Relaxed structures: Pt3Au2Cu4

Films of Pt3Au2Cu4 were cut with (001) or (100) faces. Each has the bulk's composition, and bare surfaces. Indices refer to the conventional cell of the ordered crystal (C2/m). The in-plane lattice was held at the bulk's, and all atoms relaxed.

The (001) surface of Pt3Au2Cu4 (C2/m), 15.6 Å film, relaxed in r2SCAN:
18
Lattice="3.9258 0 0 -1.9629 4.1506 0 0 0 27.5981" pbc="T T F"
Pt 0 4.06 6.616
Cu 0 1.428 7.254
Au 1.963 2.95 8.111
Cu 1.963 0.449 9.065
Pt 0 2.065 9.901
Cu 1.963 3.638 10.724
Au 1.963 1.076 11.583
Cu 0 2.677 12.541
Pt 0 0.119 13.309
Pt 1.963 1.807 14.289
Cu 0 3.4 15.057
Au 0 0.85 16.015
Cu 1.963 2.438 16.874
Pt 0 4.011 17.697
Cu 0 1.477 18.533
Au 1.963 3.127 19.487
Cu 1.963 0.498 20.344
Pt 0 2.016 20.982

The (001) surface of Pt3Au2Cu4 (C2/m), 15.6 Å film, relaxed in PBEsol:
18
Lattice="3.8975 0 0 -1.9488 4.1303 0 0 0 27.5981" pbc="T T F"
Pt 0 4.016 6.666
Cu 0 1.397 7.301
Au 1.949 2.914 8.149
Cu 1.949 0.429 9.102
Pt 0 2.041 9.927
Cu 1.949 3.613 10.745
Au 1.949 1.067 11.603
Cu 0 2.664 12.544
Pt 0 0.119 13.316
Pt 1.949 1.797 14.282
Cu 0 3.383 15.054
Au 0 0.849 15.995
Cu 1.949 2.434 16.854
Pt 0 4.006 17.671
Cu 0 1.488 18.496
Au 1.949 3.133 19.449
Cu 1.949 0.519 20.297
Pt 0 2.031 20.932

The (100) surface of Pt3Au2Cu4 (C2/m), 8.0 Å film, relaxed in r2SCAN:
18
Lattice="3.9258 0 0 0 8.0832 0 0 0 19.704" pbc="T T F"
Au 0 5.623 6.54
Pt 0 2.838 6.57
Cu 0 0.268 6.7
Cu 1.963 4.257 7.671
Cu 1.963 1.658 7.82
Pt 1.963 7.057 7.833
Pt 0 3.144 9.126
Cu 0 5.813 9.16
Au 0 0.347 9.292
Au 1.963 4.612 10.412
Cu 1.963 7.229 10.544
Pt 1.963 1.815 10.578
Cu 0 3.301 11.884
Pt 0 5.985 11.871
Cu 0 0.702 12.033
Cu 1.963 4.691 13.004
Pt 1.963 2.121 13.134
Au 1.963 7.419 13.164

The (100) surface of Pt3Au2Cu4 (C2/m), 8.0 Å film, relaxed in PBEsol:
18
Lattice="3.8975 0 0 0 8.0387 0 0 0 19.704" pbc="T T F"
Pt 0 2.841 6.59
Au 0 5.597 6.562
Cu 0 0.277 6.707
Cu 1.949 4.246 7.701
Cu 1.949 1.652 7.829
Pt 1.949 7.02 7.842
Pt 0 3.126 9.14
Cu 0 5.782 9.168
Au 0 0.349 9.287
Au 1.949 4.582 10.417
Cu 1.949 7.188 10.536
Pt 1.949 1.805 10.564
Cu 0 3.28 11.875
Pt 0 5.95 11.862
Cu 0 0.685 12.003
Cu 1.949 4.654 12.997
Pt 1.949 2.09 13.114
Au 1.949 7.373 13.142
